Relaxed structures: La2Ir4ZnGe3

In La2Ir4ZnGe3, one Zn atom in 4 was replaced by Ga or Hg. All runs used one cell of 40 atoms, in which the atoms and the lattice relaxed.

La2Ir4ZnGe3 (P-4m2), relaxed in HSE06:
{"group": "P-4m2", "cell": {"a": 4.23, "c": 10.345}, "sites": [["Ge", "1d", 0, 0, 0.5], ["Ge", "2g", 0, 0.5, 0.1276], ["Ir", "1a", 0, 0, 0], ["Ir", "1b", 0.5, 0.5, 0], ["Ir", "2g", 0, 0.5, 0.3663], ["La", "2g", 0, 0.5, 0.7471], ["Zn", "1c", 0.5, 0.5, 0.5]]}

Ga substituting for Zn in La2Ir4ZnGe3 (P-4m2), 1 in 4, relaxed in r2SCAN:
{"group": "I-4m2", "cell": {"a": 8.496, "c": 20.657}, "sites": [["Ga", "2c", 0, 0.5, 0.25], ["Ge", "8h", 0.2483, 0.2517, 0.75], ["Ge", "8i", 0, 0.2492, 0.4357], ["Ge", "8i", 0, 0.2504, 0.9363], ["Ir", "2a", 0, 0, 0], ["Ir", "2b", 0, 0, 0.5], ["Ir", "4f", 0, 0.5, 0.0005], ["Ir", "8g", 0.25, 0.25, 0], ["Ir", "8i", 0, 0.25, 0.8168], ["Ir", "8i", 0, 0.2516, 0.3158], ["La", "8i", 0, 0.2497, 0.1271], ["La", "8i", 0, 0.2504, 0.627], ["Zn", "2d", 0, 0.5, 0.75], ["Zn", "4e", 0, 0, 0.2504]]}

Ga substituting for Zn in La2Ir4ZnGe3 (P-4m2), 1 in 4, relaxed in PBEsol:
{"group": "I-4m2", "cell": {"a": 8.426, "c": 20.604}, "sites": [["Ga", "2c", 0, 0.5, 0.25], ["Ge", "8h", 0.2483, 0.2517, 0.75], ["Ge", "8i", 0, 0.2492, 0.4353], ["Ge", "8i", 0, 0.2504, 0.9359], ["Ir", "2a", 0, 0, 0], ["Ir", "2b", 0, 0, 0.5], ["Ir", "4f", 0, 0.5, 0.0005], ["Ir", "8g", 0.25, 0.25, 0.5], ["Ir", "8i", 0, 0.25, 0.8172], ["Ir", "8i", 0, 0.2514, 0.3162], ["La", "8i", 0, 0.2497, 0.1271], ["La", "8i", 0, 0.2504, 0.6271], ["Zn", "2d", 0, 0.5, 0.75], ["Zn", "4e", 0, 0, 0.2503]]}

Ga substituting for Zn in La2Ir4ZnGe3 (P-4m2), 1 in 4, relaxed in HSE06:
{"group": "I-4m2", "cell": {"a": 8.472, "c": 20.637}, "sites": [["Ga", "2c", 0, 0.5, 0.25], ["Ge", "8h", 0.2484, 0.2516, 0.75], ["Ge", "8i", 0, 0.2491, 0.4358], ["Ge", "8i", 0, 0.2505, 0.9364], ["Ir", "2a", 0, 0, 0], ["Ir", "2b", 0, 0, 0.5], ["Ir", "4f", 0, 0.5, 0.0005], ["Ir", "8g", 0.25, 0.25, 0], ["Ir", "8i", 0, 0.25, 0.8172], ["Ir", "8i", 0, 0.252, 0.316], ["La", "8i", 0, 0.2499, 0.1267], ["La", "8i", 0, 0.2505, 0.6265], ["Zn", "2d", 0, 0.5, 0.75], ["Zn", "4e", 0, 0, 0.2505]]}

Hg substituting for Zn in La2Ir4ZnGe3 (P-4m2), 1 in 4, relaxed in r2SCAN:
{"group": "I-4m2", "cell": {"a": 8.504, "c": 20.809}, "sites": [["Ge", "8h", 0.2466, 0.2534, 0.75], ["Ge", "8i", 0, 0.2493, 0.4368], ["Ge", "8i", 0, 0.2503, 0.9365], ["Hg", "2c", 0, 0.5, 0.25], ["Ir", "2a", 0, 0, 0], ["Ir", "2b", 0, 0, 0.5], ["Ir", "4f", 0, 0.5, 0.0006], ["Ir", "8g", 0.2498, 0.2498, 0], ["Ir", "8i", 0, 0.2366, 0.319], ["Ir", "8i", 0, 0.2501, 0.8175], ["La", "8i", 0, 0.2494, 0.126], ["La", "8i", 0, 0.2498, 0.6265], ["Zn", "2d", 0, 0.5, 0.75], ["Zn", "4e", 0, 0, 0.2476]]}

Hg substituting for Zn in La2Ir4ZnGe3 (P-4m2), 1 in 4, relaxed in PBEsol:
{"group": "I-4m2", "cell": {"a": 8.429, "c": 20.77}, "sites": [["Ge", "8h", 0.2471, 0.2529, 0.75], ["Ge", "8i", 0, 0.2491, 0.4364], ["Ge", "8i", 0, 0.2503, 0.9362], ["Hg", "2c", 0, 0.5, 0.25], ["Ir", "2a", 0, 0, 0], ["Ir", "2b", 0, 0, 0.5], ["Ir", "4f", 0, 0.5, 0.0007], ["Ir", "8g", 0.2499, 0.2499, 0], ["Ir", "8i", 0, 0.2357, 0.3193], ["Ir", "8i", 0, 0.2503, 0.8181], ["La", "8i", 0, 0.25, 0.1261], ["La", "8i", 0, 0.2504, 0.6266], ["Zn", "2d", 0, 0.5, 0.75], ["Zn", "4e", 0, 0, 0.247]]}

Hg substituting for Zn in La2Ir4ZnGe3 (P-4m2), 1 in 4, relaxed in HSE06:
{"group": "I-4m2", "cell": {"a": 8.474, "c": 20.813}, "sites": [["Ge", "8h", 0.247, 0.253, 0.75], ["Ge", "8i", 0, 0.2495, 0.437], ["Ge", "8i", 0, 0.2502, 0.9366], ["Hg", "2c", 0, 0.5, 0.25], ["Ir", "2a", 0, 0, 0], ["Ir", "2b", 0, 0, 0.5], ["Ir", "4f", 0, 0.5, 0.0005], ["Ir", "8g", 0.2499, 0.2499, 0], ["Ir", "8i", 0, 0.2369, 0.3194], ["Ir", "8i", 0, 0.25, 0.8178], ["La", "8i", 0, 0.2498, 0.1257], ["La", "8i", 0, 0.2502, 0.6259], ["Zn", "2d", 0, 0.5, 0.75], ["Zn", "4e", 0, 0, 0.2477]]}
